Relaxed structures: YBiO4

Biaxial strain was applied to YBiO4 in the (001) plane. Positive strain is tensile. The atoms and the rest of the lattice relaxed, so that the only stress is the imposed one.

YBiO4 (I41/amd), -0.8% biaxial strain in the (001) plane, relaxed in r2SCAN (VASP):
{"group": "I4_1/amd", "origin": 2, "cell": {"a": 7.254, "c": 7.033}, "sites": [["Bi", "4a", 0, 0.25, 0.875], ["O", "16h", 0, 0.061, 0.669], ["Y", "4b", 0, 0.25, 0.375]]}

YBiO4 (I41/amd), -0.8% biaxial strain in the (001) plane, relaxed in PBEsol (VASP):
{"group": "I4_1/amd", "origin": 2, "cell": {"a": 7.236, "c": 6.987}, "sites": [["Bi", "4a", 0, 0.25, 0.875], ["O", "16h", 0, 0.0612, 0.6658], ["Y", "4b", 0, 0.25, 0.375]]}

YBiO4 (I41/amd), -1.6% biaxial strain in the (001) plane, relaxed in r2SCAN (VASP):
{"group": "I4_1/amd", "origin": 2, "cell": {"a": 7.195, "c": 7.07}, "sites": [["Bi", "4a", 0, 0.25, 0.875], ["O", "16h", 0, 0.061, 0.6692], ["Y", "4b", 0, 0.25, 0.375]]}

YBiO4 (I41/amd), -1.6% biaxial strain in the (001) plane, relaxed in PBEsol (VASP):
{"group": "I4_1/amd", "origin": 2, "cell": {"a": 7.177, "c": 7.025}, "sites": [["Bi", "4a", 0, 0.25, 0.875], ["O", "16h", 0, 0.0612, 0.666], ["Y", "4b", 0, 0.25, 0.375]]}

YBiO4 (I41/amd), -2.4% biaxial strain in the (001) plane, relaxed in r2SCAN (VASP):
{"group": "I4_1/amd", "origin": 2, "cell": {"a": 7.137, "c": 7.11}, "sites": [["Bi", "4a", 0, 0.25, 0.875], ["O", "16h", 0, 0.0611, 0.6693], ["Y", "4b", 0, 0.25, 0.375]]}

YBiO4 (I41/amd), -2.4% biaxial strain in the (001) plane, relaxed in PBEsol (VASP):
{"group": "I4_1/amd", "origin": 2, "cell": {"a": 7.119, "c": 7.065}, "sites": [["Bi", "4a", 0, 0.25, 0.875], ["O", "16h", 0, 0.0613, 0.6663], ["Y", "4b", 0, 0.25, 0.375]]}

YBiO4 (I41/amd), -2.4% biaxial strain in the (001) plane, other dimensions held, relaxed in r2SCAN (VASP):
{"group": "I4_1/amd", "origin": 2, "cell": {"a": 7.137, "c": 6.996}, "sites": [["Bi", "4a", 0, 0.25, 0.875], ["O", "16h", 0, 0.0607, 0.668], ["Y", "4b", 0, 0.25, 0.375]]}

YBiO4 (I41/amd), -2.4% biaxial strain in the (001) plane, other dimensions held, relaxed in PBEsol (VASP):
{"group": "I4_1/amd", "origin": 2, "cell": {"a": 7.119, "c": 6.95}, "sites": [["Bi", "4a", 0, 0.25, 0.875], ["O", "16h", 0, 0.0609, 0.665], ["Y", "4b", 0, 0.25, 0.375]]}
